Relaxed structures: Ga3P2Sb

Biaxial strain was applied to Ga3P2Sb in the (001) plane. Positive strain is tensile. The atoms and the rest of the lattice relaxed, so that the only stress is the imposed one.

Ga3P2Sb (I-4m2), +0.8% biaxial strain in the (001) plane, relaxed in r2SCAN (VASP):
{"group": "I-4m2", "cell": {"a": 4.046, "c": 16.913}, "sites": [["Ga", "2a", 0, 0, 0], ["Ga", "4e", 0, 0, 0.3457], ["P", "4f", 0, 0.5, 0.5771], ["Sb", "2c", 0, 0.5, 0.25]]}

Ga3P2Sb (I-4m2), +0.8% biaxial strain in the (001) plane, relaxed in PBEsol (VASP):
{"group": "I-4m2", "cell": {"a": 4.036, "c": 16.837}, "sites": [["Ga", "2a", 0, 0, 0], ["Ga", "4e", 0, 0, 0.3459], ["P", "4f", 0, 0.5, 0.577], ["Sb", "2c", 0, 0.5, 0.25]]}

Ga3P2Sb (I-4m2), +1.6% biaxial strain in the (001) plane, relaxed in r2SCAN (VASP):
{"group": "I-4m2", "cell": {"a": 4.078, "c": 16.792}, "sites": [["Ga", "2a", 0, 0, 0], ["Ga", "4e", 0, 0, 0.3457], ["P", "4f", 0, 0.5, 0.577], ["Sb", "2c", 0, 0.5, 0.25]]}

Ga3P2Sb (I-4m2), +1.6% biaxial strain in the (001) plane, relaxed in PBEsol (VASP):
{"group": "I-4m2", "cell": {"a": 4.068, "c": 16.711}, "sites": [["Ga", "2a", 0, 0, 0], ["Ga", "4e", 0, 0, 0.3459], ["P", "4f", 0, 0.5, 0.5769], ["Sb", "2c", 0, 0.5, 0.25]]}

Ga3P2Sb (I-4m2), +2.4% biaxial strain in the (001) plane, relaxed in r2SCAN (VASP):
{"group": "I-4m2", "cell": {"a": 4.11, "c": 16.671}, "sites": [["Ga", "2a", 0, 0, 0], ["Ga", "4e", 0, 0, 0.3457], ["P", "4f", 0, 0.5, 0.5769], ["Sb", "2c", 0, 0.5, 0.25]]}

Ga3P2Sb (I-4m2), +2.4% biaxial strain in the (001) plane, relaxed in PBEsol (VASP):
{"group": "I-4m2", "cell": {"a": 4.1, "c": 16.581}, "sites": [["Ga", "2a", 0, 0, 0], ["Ga", "4e", 0, 0, 0.346], ["P", "4f", 0, 0.5, 0.5768], ["Sb", "2c", 0, 0.5, 0.25]]}

Ga3P2Sb (I-4m2), +2.4% biaxial strain in the (001) plane, other dimensions held, relaxed in r2SCAN (VASP):
{"group": "I-4m2", "cell": {"a": 4.11, "c": 17.03}, "sites": [["Ga", "2a", 0, 0, 0], ["Ga", "4e", 0, 0, 0.3455], ["P", "4f", 0, 0.5, 0.5771], ["Sb", "2c", 0, 0.5, 0.25]]}

Ga3P2Sb (I-4m2), +2.4% biaxial strain in the (001) plane, other dimensions held, relaxed in PBEsol (VASP):
{"group": "I-4m2", "cell": {"a": 4.1, "c": 16.961}, "sites": [["Ga", "2a", 0, 0, 0], ["Ga", "4e", 0, 0, 0.3457], ["P", "4f", 0, 0.5, 0.5771], ["Sb", "2c", 0, 0.5, 0.25]]}
